Relaxed structures: Cr

Films of Cr with (111) faces were cut to different thicknesses. Each has the bulk's composition, and bare surfaces. The in-plane lattice was held at the bulk's, and all atoms relaxed.

The (111) surface of Cr (Im-3m), 4.9 Å film, relaxed in r2SCAN (VASP):
6
Lattice="3.9873 0 0 -1.9937 3.4531 0 0 0 17.0595" pbc="T T F"
Cr 0 2.302 6.769
Cr 1.994 1.151 7.441
Cr 0 0 8.053
Cr 0 2.302 9.006
Cr 1.994 1.151 9.619
Cr 0 0 10.291

The (111) surface of Cr (Im-3m), 4.9 Å film, relaxed in PBEsol (Quantum ESPRESSO):
6
Lattice="3.9808 0 0 -1.9904 3.4475 0 0 0 17.0595" pbc="T T F"
Cr 0 2.298 6.756
Cr 1.99 1.149 7.438
Cr 0 0 8.039
Cr 0 2.298 9.021
Cr 1.99 1.149 9.622
Cr 0 0 10.304

The (111) surface of Cr (Im-3m), 4.9 Å film, relaxed in r2SCAN+rVV10 (VASP):
6
Lattice="3.9804 0 0 -1.9902 3.4471 0 0 0 17.0595" pbc="T T F"
Cr 0 2.298 6.763
Cr 1.99 1.149 7.438
Cr 0 0 8.052
Cr 0 2.298 9.007
Cr 1.99 1.149 9.621
Cr 0 0 10.297

The (111) surface of Cr (Im-3m), 5.7 Å film, relaxed in r2SCAN (VASP) (doubtful):
7
Lattice="3.9873 0 0 -1.9937 3.4531 0 0 0 17.8714" pbc="T T F"
Cr 0 2.302 6.68
Cr 1.994 1.151 7.405
Cr 0 0 8.087
Cr 0 2.302 8.936
Cr 1.994 1.151 9.785
Cr 0 0 10.466
Cr 0 2.302 11.192

The (111) surface of Cr (Im-3m), 5.7 Å film, relaxed in PBEsol (Quantum ESPRESSO) (doubtful):
7
Lattice="3.9808 0 0 -1.9904 3.4475 0 0 0 17.8714" pbc="T T F"
Cr 0 2.298 6.674
Cr 1.99 1.149 7.407
Cr 0 0 8.067
Cr 0 2.298 8.936
Cr 1.99 1.149 9.804
Cr 0 0 10.464
Cr 0 2.298 11.197

The (111) surface of Cr (Im-3m), 5.7 Å film, relaxed in r2SCAN+rVV10 (VASP) (doubtful):
7
Lattice="3.9804 0 0 -1.9902 3.4471 0 0 0 17.8714" pbc="T T F"
Cr 0 2.298 6.676
Cr 1.99 1.149 7.403
Cr 0 0 8.086
Cr 0 2.298 8.936
Cr 1.99 1.149 9.785
Cr 0 0 10.468
Cr 0 2.298 11.195

The (111) surface of Cr (Im-3m), 6.5 Å film, relaxed in r2SCAN (VASP):
8
Lattice="3.9873 0 0 -1.9937 3.4531 0 0 0 18.6833" pbc="T T F"
Cr 0 2.302 6.715
Cr 1.994 1.151 7.383
Cr 0 0 8.025
Cr 0 2.302 8.928
Cr 1.994 1.151 9.756
Cr 0 0 10.658
Cr 0 2.302 11.3
Cr 1.994 1.151 11.969

The (111) surface of Cr (Im-3m), 6.5 Å film, relaxed in PBEsol (Quantum ESPRESSO):
8
Lattice="3.9808 0 0 -1.9904 3.4475 0 0 0 18.6833" pbc="T T F"
Cr 0 2.298 6.714
Cr 1.99 1.149 7.386
Cr 0 0 8.016
Cr 0 2.298 8.94
Cr 1.99 1.149 9.744
Cr 0 0 10.667
Cr 0 2.298 11.297
Cr 1.99 1.149 11.969

The (111) surface of Cr (Im-3m), 6.5 Å film, relaxed in r2SCAN+rVV10 (VASP):
8
Lattice="3.9804 0 0 -1.9902 3.4471 0 0 0 18.6833" pbc="T T F"
Cr 0 2.298 6.695
Cr 1.99 1.149 7.386
Cr 0 0 8.061
Cr 0 2.298 8.915
Cr 1.99 1.149 9.768
Cr 0 0 10.622
Cr 0 2.298 11.298
Cr 1.99 1.149 11.988

The (111) surface of Cr (Im-3m), 7.3 Å film, relaxed in r2SCAN (VASP):
9
Lattice="3.9873 0 0 -1.9937 3.4531 0 0 0 19.4952" pbc="T T F"
Cr 0 2.302 6.729
Cr 1.994 1.151 7.385
Cr 0 0 8.044
Cr 0 2.302 8.894
Cr 1.994 1.151 9.748
Cr 0 0 10.601
Cr 0 2.302 11.451
Cr 1.994 1.151 12.11
Cr 0 0 12.766

The (111) surface of Cr (Im-3m), 7.3 Å film, relaxed in PBEsol (Quantum ESPRESSO):
9
Lattice="3.9808 0 0 -1.9904 3.4475 0 0 0 19.4952" pbc="T T F"
Cr 0 2.298 6.732
Cr 1.99 1.149 7.388
Cr 0 0 8.032
Cr 0 2.298 8.917
Cr 1.99 1.149 9.748
Cr 0 0 10.578
Cr 0 2.298 11.463
Cr 1.99 1.149 12.107
Cr 0 0 12.763

The (111) surface of Cr (Im-3m), 7.3 Å film, relaxed in r2SCAN+rVV10 (VASP):
9
Lattice="3.9804 0 0 -1.9902 3.4471 0 0 0 19.4952" pbc="T T F"
Cr 0 2.298 6.724
Cr 1.99 1.149 7.385
Cr 0 0 8.047
Cr 0 2.298 8.895
Cr 1.99 1.149 9.748
Cr 0 0 10.6
Cr 0 2.298 11.448
Cr 1.99 1.149 12.11
Cr 0 0 12.771
